Relaxed structures: HgNO3I

One point defect at a time was put into HgNO3I: N vacancy; Li interstitial; Cu interstitial. The perfect cell has 48 atoms. Its lattice was held, and the atoms relaxed.

HgNO3I (Pnma), relaxed in r2SCAN+D3(BJ):
{"group": "Pnma", "cell": {"a": 7.343, "b": 5.287, "c": 12.569}, "sites": [["Hg", "4c", 0.091, 0.25, 0.2306], ["I", "4c", 0.1242, 0.75, 0.5957], ["N", "4c", 0.07, 0.25, 0.848], ["O", "4c", 0.0628, 0.75, 0.2162], ["O", "8d", 0.1343, 0.044, 0.8792]]}

HgNO3I (Pnma), relaxed in rVV10:
{"group": "Pnma", "cell": {"a": 7.569, "b": 5.357, "c": 12.05}, "sites": [["Hg", "4c", 0.0988, 0.25, 0.2311], ["I", "4c", 0.1199, 0.75, 0.588], ["N", "4c", 0.0614, 0.25, 0.8538], ["O", "4c", 0.0716, 0.75, 0.2128], ["O", "8d", 0.1259, 0.0433, 0.8861]]}

HgNO3I (Pnma), relaxed in r2SCAN+rVV10:
{"group": "Pnma", "cell": {"a": 7.275, "b": 5.258, "c": 12.513}, "sites": [["Hg", "4c", 0.0933, 0.25, 0.233], ["I", "4c", 0.1254, 0.75, 0.5934], ["N", "4c", 0.0706, 0.25, 0.846], ["O", "4c", 0.0629, 0.75, 0.219], ["O", "8d", 0.1352, 0.0427, 0.8775]]}

A neutral Li interstitial in HgNO3I (Pnma), 48-atom cell, relaxed in r2SCAN+D3(BJ):
49
Lattice="-7.3428 5.2866 0 7.3428 5.2866 0 0 -5.2866 -12.5694" pbc="T T T"
I -2.405 3.965 -11.537
I -2.748 -1.322 -11.377
O 0.876 -2.869 -11.116
O 0.876 0.225 -11.116
O -6.264 0.252 -11.009
O 1.079 2.392 -11.009
N 0.537 -3.98 -10.63
N 0.537 1.337 -10.63
Hg -0.637 -1.322 -9.684
O 6.977 1.277 -9.746
O -0.366 1.366 -9.746
Hg 2.863 -1.322 -9.449
Hg -0.834 3.965 -9.424
Hg 2.846 3.965 -9.351
O -3.931 1.273 -9
O 3.412 1.37 -9
N -3.089 1.219 -8.07
N 4.254 1.424 -8.07
O 4.831 0.41 -7.664
O -2.512 2.233 -7.664
O -2.847 0.083 -7.558
O 4.496 2.56 -7.558
I 0.957 3.965 -7.421
I 0.676 -1.322 -7.348
Li 5.222 3.965 -6.477
I -0.849 1.594 -4.991
I -0.849 6.336 -4.991
O -4.734 2.875 -4.757
O -4.734 5.055 -4.757
O 4.515 3.965 -4.661
N 3.247 3.965 -4.581
O 2.64 2.878 -4.539
O 2.64 5.052 -4.539
N -4.295 3.965 -4.346
O -3.36 3.965 -3.477
Hg -2.958 1.436 -3.335
Hg -2.958 6.494 -3.335
Hg 0.718 1.396 -2.794
Hg 0.718 6.534 -2.794
O -6.701 3.965 -2.69
O 0.46 3.965 -2.465
N -0.474 9.252 -2.114
N -0.604 3.965 -1.78
O 6.316 5.052 -1.824
O -1.027 8.164 -1.824
O -1.117 2.874 -1.451
O -1.117 5.056 -1.451
I 2.844 6.446 -1.151
I -4.499 6.771 -1.151

A neutral Li interstitial in HgNO3I (Pnma), 48-atom cell, relaxed in rVV10:
49
Lattice="-7.5688 5.3573 0 7.5688 5.3573 0 0 -5.3573 -12.0499" pbc="T T T"
I -2.838 -1.339 -11.103
I 4.789 -1.339 -10.994
O -6.623 0.221 -10.664
O 0.946 2.458 -10.664
O 0.966 -2.921 -10.643
O 0.966 0.243 -10.643
N 0.485 -4.035 -10.24
N 0.485 1.356 -10.24
O 7.086 1.329 -9.392
O -0.483 1.35 -9.392
Hg -0.733 -1.339 -9.303
Hg -0.845 4.018 -9.062
Hg 2.839 4.018 -9.139
Hg 2.954 -1.339 -8.909
O -4.243 1.314 -8.583
O 3.326 1.364 -8.583
N -3.283 1.263 -7.742
N 4.286 1.415 -7.742
O -2.86 0.107 -7.37
O 4.708 2.571 -7.37
O 4.81 0.359 -7.301
O -2.758 2.32 -7.301
I 0.889 -1.339 -7.024
I 1.026 4.018 -7.048
Li 5.25 4.018 -6.237
I -0.835 1.545 -4.927
I -0.835 6.491 -4.927
O -4.774 2.91 -4.57
O -4.774 5.126 -4.57
O 2.737 2.912 -4.442
N 3.345 4.018 -4.423
O 4.651 4.018 -4.401
O 2.737 5.123 -4.442
N -4.312 4.018 -4.162
O -3.337 4.018 -3.308
Hg -2.938 1.412 -3.14
Hg -2.938 6.624 -3.14
Hg 0.815 1.337 -2.73
Hg 0.815 6.699 -2.73
O -6.976 4.018 -2.54
O 0.566 4.018 -2.495
N -0.471 9.375 -1.813
N -0.45 4.018 -1.716
O 6.58 5.125 -1.461
O -0.989 8.268 -1.461
O -0.948 2.909 -1.335
O -0.948 5.127 -1.335
I 2.93 6.501 -0.992
I -4.639 6.892 -0.992

A neutral Li interstitial in HgNO3I (Pnma), 48-atom cell, relaxed in r2SCAN+rVV10:
49
Lattice="-7.2748 5.2581 0 7.2748 5.2581 0 0 -5.2581 -12.5131" pbc="T T T"
I -2.337 3.944 -11.485
I -2.697 -1.315 -11.355
O 0.851 -2.859 -11.056
O 0.851 0.23 -11.056
O -6.214 0.234 -10.943
O 1.061 2.395 -10.943
N 0.528 -3.968 -10.554
N 0.528 1.339 -10.554
Hg -0.656 -1.315 -9.589
O 6.926 1.264 -9.643
O -0.349 1.365 -9.643
Hg 2.79 -1.315 -9.496
Hg 2.777 3.944 -9.374
Hg -0.881 3.944 -9.288
O -3.876 1.27 -9.021
O 3.399 1.359 -9.021
N -3.061 1.228 -8.068
N 4.214 1.401 -8.068
O 4.77 0.376 -7.651
O -2.504 2.254 -7.651
O -2.822 0.101 -7.54
O 4.452 2.528 -7.54
I 0.986 3.944 -7.353
I 0.715 -1.315 -7.29
Li 5.173 3.944 -6.464
I -0.85 1.599 -4.994
I -0.85 6.289 -4.994
O -4.682 2.853 -4.715
O -4.682 5.034 -4.715
O 4.497 3.944 -4.631
O 2.621 2.856 -4.503
N 3.228 3.944 -4.546
O 2.621 5.031 -4.503
N -4.251 3.944 -4.295
O -3.335 3.944 -3.407
Hg -2.922 1.419 -3.294
Hg -2.922 6.468 -3.294
Hg 0.725 1.379 -2.807
Hg 0.725 6.508 -2.807
O -6.658 3.944 -2.717
O 0.473 3.944 -2.496
N -0.49 9.202 -2.118
N -0.584 3.944 -1.8
O 6.24 5.031 -1.817
O -1.035 8.114 -1.817
O -1.094 2.852 -1.466
O -1.094 5.035 -1.466
I 2.808 6.401 -1.113
I -4.467 6.744 -1.113

A neutral Cu interstitial in HgNO3I (Pnma), 48-atom cell, spin-polarized, relaxed in r2SCAN+D3(BJ):
49
Lattice="-7.3428 5.2866 0 7.3428 5.2866 0 0 -5.2866 -12.5694" pbc="T T T"
I -2.862 -1.118 -11.531
O -6.289 -0.135 -11.418
I -2.877 3.665 -11.351
O 1.139 -3.249 -11.271
O 0.84 2.219 -11.097
N -6.738 0.948 -11.027
O 0.975 0.062 -10.853
N 0.494 1.158 -10.548
O 6.867 0.934 -10.316
Hg -0.782 -2.094 -9.609
O -0.411 1.237 -9.633
Hg -0.808 3.82 -9.628
Hg 2.907 3.876 -9.437
Hg 2.821 -1.26 -9.263
O 3.284 1.299 -9.121
O -4.286 1.339 -8.668
N 4.17 1.298 -8.202
Cu -0.686 -0.085 -8.101
N -3.161 1.295 -8.144
O -2.646 0.136 -7.925
O 4.69 0.218 -7.857
O -2.535 2.319 -7.833
O 4.504 2.382 -7.684
I 0.944 3.923 -7.58
I 1.315 -1.064 -7.071
I -0.755 6.733 -5.11
I -0.95 1.472 -5.01
O 2.7 2.977 -4.838
O 2.657 5.156 -4.796
O -4.487 5.111 -4.456
O -4.539 2.937 -4.397
N 3.155 4.072 -4.449
N -3.997 4.019 -4.069
O 4.164 4.074 -3.668
Hg -2.869 6.785 -3.466
O -2.962 4.017 -3.362
Hg -2.932 1.293 -3.172
Hg 0.739 1.393 -2.908
Hg 0.729 6.692 -2.853
O 0.492 4.056 -2.758
O -6.859 4.055 -2.646
N -0.405 4.036 -1.866
N -0.511 9.347 -1.862
O 6.353 5.152 -1.486
O -0.997 8.259 -1.483
O -0.821 2.937 -1.44
O -0.856 5.115 -1.425
I -4.47 6.749 -1.302
I 2.744 6.565 -1.068

A neutral Cu interstitial in HgNO3I (Pnma), 48-atom cell, spin-polarized, relaxed in rVV10:
49
Lattice="-7.5688 5.3573 0 7.5688 5.3573 0 0 -5.3573 -12.0499" pbc="T T T"
I -2.94 -1.064 -11.178
O -6.431 -0.114 -11.032
I -2.943 3.752 -10.951
O 1.167 -3.267 -10.834
O 0.792 2.228 -10.663
N -6.919 0.963 -10.616
O 0.85 0.03 -10.433
N 0.385 1.157 -10.128
O 7.109 0.91 -9.911
Hg -0.914 -2.163 -9.191
O -0.568 1.256 -9.234
Hg -0.908 3.884 -9.107
Hg 2.926 3.875 -9.143
Hg 2.808 -1.304 -8.93
O 3.371 1.288 -8.748
O -4.567 1.331 -8.274
N -3.421 1.291 -7.751
N 4.253 1.253 -7.794
Cu -0.89 -0.089 -7.648
O -2.881 0.109 -7.556
O 4.73 0.131 -7.436
O -2.795 2.334 -7.421
O 4.627 2.335 -7.263
I 1.012 3.902 -7.155
I 1.216 -1.084 -6.735
I -0.701 6.749 -5.019
I -1.011 1.609 -4.901
O 2.905 3.076 -4.738
O 2.832 5.288 -4.658
O -4.485 5.202 -4.403
O -4.574 2.995 -4.289
N 3.368 4.191 -4.342
N -4.027 4.093 -3.954
O 4.424 4.19 -3.587
Hg -2.871 6.921 -3.383
O -3.018 4.099 -3.175
Hg -2.945 1.362 -2.93
Hg 0.841 1.408 -2.889
Hg 0.828 6.77 -2.737
O -7.022 4.119 -2.582
O 0.579 4.113 -2.622
N -0.456 9.481 -1.773
N -0.343 4.073 -1.724
O 6.631 5.231 -1.381
O -0.944 8.373 -1.383
O -0.765 2.949 -1.312
O -0.812 5.163 -1.266
I -4.575 6.906 -1.237
I 2.837 6.644 -0.869
